Relaxed structures: WP

In WP, one W atom in 16 was replaced by Ag or Cd. All runs used one cell of 32 atoms, in which the atoms and the lattice relaxed.

WP (Pnma), relaxed in r2SCAN+SOC:
{"group": "Pnma", "cell": {"a": 5.739, "b": 3.267, "c": 6.203}, "sites": [["P", "4c", 0.1852, 0.75, 0.4325], ["W", "4c", 0.0138, 0.75, 0.8126]]}

Ag substituting for W in WP (Pnma), 1 in 16, relaxed in r2SCAN:
32
Lattice="-5.7687 0 6.2269 5.7527 0 6.212 5.7607 6.5791 -0.0074" pbc="T T T"
P 3.927 4.098 0.41
W 5.7 5.701 1.171
W 2.813 2.505 1.915
P 1.085 0.822 2.65
P -1.081 2.464 3.525
P 4.702 2.501 3.492
P 4.68 5.76 3.517
W -2.8 0.822 4.266
Ag 2.997 0.822 4.325
W 2.943 4.194 4.266
W 0.067 0.822 5.059
W 0.039 4.136 5.07
W 5.799 4.088 5.063
P 1.739 2.501 5.781
P 7.499 5.723 5.773
P 1.784 5.769 5.791
P 3.919 4.126 6.629
P -1.799 0.822 6.665
P 4.085 0.822 6.751
W -0.082 2.499 7.392
W 5.692 2.523 7.391
W 5.679 5.725 7.384
W 2.779 2.458 8.142
W 2.805 5.719 8.135
W 8.539 5.766 8.135
P 1.042 0.822 8.901
P 1.069 4.101 8.921
P 6.83 4.123 8.914
P 4.694 5.723 9.712
W 2.935 4.03 10.485
W 0.06 0.822 11.262
P 1.776 2.455 12.011

Ag substituting for W in WP (Pnma), 1 in 16, relaxed in PBEsol:
32
Lattice="-5.717 0 6.2449 5.6995 0 6.2284 5.7083 6.4871 -0.0083" pbc="T T T"
P 3.872 4.036 0.398
W 5.646 5.621 1.175
W 2.788 2.454 1.924
P 1.047 0.811 2.675
P -1.049 2.429 3.516
P 4.677 2.465 3.49
P 4.66 5.68 3.507
W -2.781 0.811 4.283
Ag 2.963 0.811 4.331
W 2.914 4.137 4.287
W 0.064 0.811 5.064
W 5.744 4.036 5.067
W 0.036 4.073 5.076
P 1.751 2.465 5.812
P 7.46 5.644 5.803
P 1.79 5.689 5.83
P 3.863 4.073 6.635
P -1.806 0.811 6.66
P 4.014 0.811 6.741
W -0.076 2.455 7.414
W 5.638 2.488 7.411
W 5.633 5.654 7.406
W 8.464 5.694 8.147
W 2.756 2.415 8.155
W 2.779 5.655 8.161
P 1.005 0.811 8.95
P 1.041 4.044 8.961
P 6.749 4.065 8.953
P 4.668 5.644 9.727
W 2.905 3.972 10.524
W 0.057 0.811 11.292
P 1.781 2.42 12.067

Ag substituting for W in WP (Pnma), 1 in 16, relaxed in r2SCAN+SOC:
32
Lattice="-5.7713 0 6.2222 5.7555 0 6.2075 5.7634 6.582 -0.0073" pbc="T T T"
P 3.929 4.1 0.409
W 5.702 5.701 1.171
W 2.813 2.505 1.914
P 1.086 0.823 2.648
P -1.081 2.466 3.523
P 4.703 2.503 3.491
P 4.682 5.761 3.516
W -2.8 0.823 4.262
Ag 3 0.823 4.321
W 2.945 4.194 4.262
W 0.065 0.823 5.056
W 0.04 4.138 5.067
W 5.804 4.089 5.059
P 1.738 2.502 5.776
P 7.501 5.726 5.769
P 1.785 5.772 5.786
P 3.921 4.128 6.624
P -1.799 0.823 6.661
P 4.09 0.823 6.747
W -0.084 2.501 7.386
W 5.694 2.526 7.386
W 5.68 5.727 7.379
W 2.78 2.458 8.136
W 2.805 5.722 8.129
W 8.544 5.769 8.128
P 1.044 0.823 8.893
P 1.071 4.103 8.914
P 6.834 4.125 8.907
P 4.695 5.725 9.705
W 2.937 4.034 10.477
W 0.061 0.823 11.255
P 1.777 2.456 12.001

Ag substituting for W in WP (Pnma), 1 in 16, relaxed in HSE06:
32
Lattice="-5.7403 0 6.2199 5.7195 0 6.2004 5.7299 6.5259 -0.0097" pbc="T T T"
P 3.886 4.057 0.399
W 5.665 5.657 1.165
W 2.794 2.473 1.913
P 1.062 0.816 2.652
P -1.059 2.444 3.513
P 4.689 2.481 3.474
P 4.671 5.714 3.504
W -2.78 0.816 4.256
Ag 2.979 0.816 4.318
W 2.925 4.162 4.256
W 0.073 0.816 5.052
W 0.037 4.104 5.069
W 5.767 4.053 5.059
P 1.748 2.486 5.776
P 1.788 5.727 5.791
P 7.478 5.672 5.766
P -1.805 0.816 6.643
P 3.876 4.101 6.609
P 4.045 0.816 6.734
W -0.08 2.478 7.375
W 5.655 2.5 7.375
W 5.65 5.679 7.365
W 2.758 2.443 8.132
W 2.784 5.684 8.124
W 8.487 5.714 8.122
P 1.017 0.816 8.9
P 1.041 4.071 8.919
P 6.771 4.086 8.909
P 4.679 5.677 9.684
W 2.914 3.995 10.466
W 0.053 0.816 11.247
P 1.778 2.43 12.001

Cd substituting for W in WP (Pnma), 1 in 16, relaxed in r2SCAN:
32
Lattice="-5.7955 0 6.2362 5.767 0 6.2096 5.7813 6.5854 -0.0133" pbc="T T T"
P 3.936 4.096 0.413
W 5.723 5.683 1.167
W 2.819 2.474 1.913
P 1.06 0.823 2.638
P -1.093 2.467 3.528
P 4.742 2.528 3.465
P 4.688 5.764 3.514
W -2.813 0.823 4.272
Cd 3.007 0.823 4.331
W 2.952 4.204 4.272
W 0.049 0.823 5.051
W 0.029 4.143 5.074
W 5.81 4.089 5.06
P 1.723 2.524 5.794
P 7.504 5.707 5.781
P 1.784 5.781 5.79
P 3.922 4.136 6.636
P -1.821 0.823 6.656
P 4.126 0.823 6.785
W -0.095 2.505 7.394
W 5.709 2.548 7.39
W 5.686 5.727 7.381
W 2.779 2.452 8.143
W 2.805 5.758 8.136
W 8.56 5.78 8.13
P 1.036 0.823 8.907
P 1.08 4.11 8.926
P 6.861 4.122 8.912
P 4.728 5.704 9.688
W 2.938 4.028 10.495
W 0.041 0.823 11.263
P 1.769 2.451 12.013

Cd substituting for W in WP (Pnma), 1 in 16, relaxed in PBEsol:
32
Lattice="-5.7393 0 6.2556 5.7108 0 6.2287 5.7251 6.4956 -0.0134" pbc="T T T"
P 3.88 4.036 0.4
W 5.665 5.608 1.173
W 2.794 2.437 1.924
P 1.025 0.812 2.66
P -1.059 2.432 3.52
P 4.714 2.494 3.465
P 4.666 5.688 3.507
W -2.791 0.812 4.29
Cd 2.972 0.812 4.33
W 2.92 4.15 4.295
W 0.049 0.812 5.062
W 5.752 4.037 5.066
W 0.027 4.082 5.079
P 1.736 2.492 5.828
P 7.461 5.627 5.815
P 1.788 5.703 5.83
P 3.866 4.083 6.642
P -1.827 0.812 6.657
P 4.051 0.812 6.782
W -0.087 2.459 7.418
W 5.651 2.511 7.415
W 5.638 5.66 7.404
W 8.479 5.703 8.148
W 2.754 2.416 8.161
W 2.78 5.683 8.166
P 1.002 0.812 8.959
P 1.048 4.053 8.969
P 6.773 4.066 8.956
P 4.7 5.626 9.707
W 2.906 3.969 10.537
W 0.038 0.812 11.298
P 1.774 2.416 12.072

Cd substituting for W in WP (Pnma), 1 in 16, relaxed in r2SCAN+SOC:
32
Lattice="-5.797 0 6.2309 5.7694 0 6.2051 5.7832 6.5896 -0.0129" pbc="T T T"
P 3.938 4.1 0.413
W 5.724 5.685 1.167
W 2.82 2.474 1.911
P 1.06 0.824 2.636
P -1.093 2.47 3.526
P 4.742 2.53 3.465
P 4.69 5.767 3.514
W -2.812 0.824 4.267
Cd 3.009 0.824 4.328
W 2.954 4.205 4.269
W 0.048 0.824 5.047
W 0.031 4.145 5.07
W 5.814 4.092 5.057
P 1.723 2.525 5.79
P 7.507 5.712 5.777
P 1.783 5.785 5.784
P 3.924 4.137 6.631
P -1.819 0.824 6.652
P 4.128 0.824 6.781
W -0.096 2.508 7.388
W 5.71 2.552 7.385
W 5.687 5.729 7.375
W 2.781 2.453 8.137
W 2.806 5.763 8.129
W 8.564 5.784 8.125
P 1.038 0.824 8.898
P 1.083 4.113 8.918
P 6.866 4.124 8.905
P 4.728 5.707 9.683
W 2.94 4.032 10.487
W 0.042 0.824 11.256
P 1.77 2.452 12.002

Cd substituting for W in WP (Pnma), 1 in 16, relaxed in HSE06:
32
Lattice="-5.7648 0 6.2294 5.7311 0 6.1979 5.7479 6.5327 -0.0158" pbc="T T T"
P 3.894 4.06 0.403
W 5.689 5.641 1.162
W 2.803 2.45 1.911
P 1.043 0.817 2.642
P 4.728 2.509 3.447
P -1.071 2.446 3.515
P 4.677 5.72 3.499
W -2.797 0.817 4.261
Cd 2.993 0.817 4.318
W 2.932 4.171 4.264
W 0.054 0.817 5.041
W 0.026 4.112 5.073
W 5.774 4.054 5.057
P 1.731 2.506 5.79
P 1.79 5.739 5.79
P 7.479 5.659 5.775
P -1.834 0.817 6.63
P 3.877 4.106 6.616
P 4.085 0.817 6.772
W -0.096 2.485 7.377
W 5.672 2.524 7.376
W 5.652 5.681 7.361
W 2.753 2.439 8.134
W 2.786 5.716 8.125
W 8.501 5.727 8.118
P 1.006 0.817 8.906
P 1.049 4.08 8.924
P 6.797 4.086 8.908
P 4.711 5.657 9.661
W 2.915 3.995 10.478
W 0.035 0.817 11.247
P 1.774 2.426 12.004
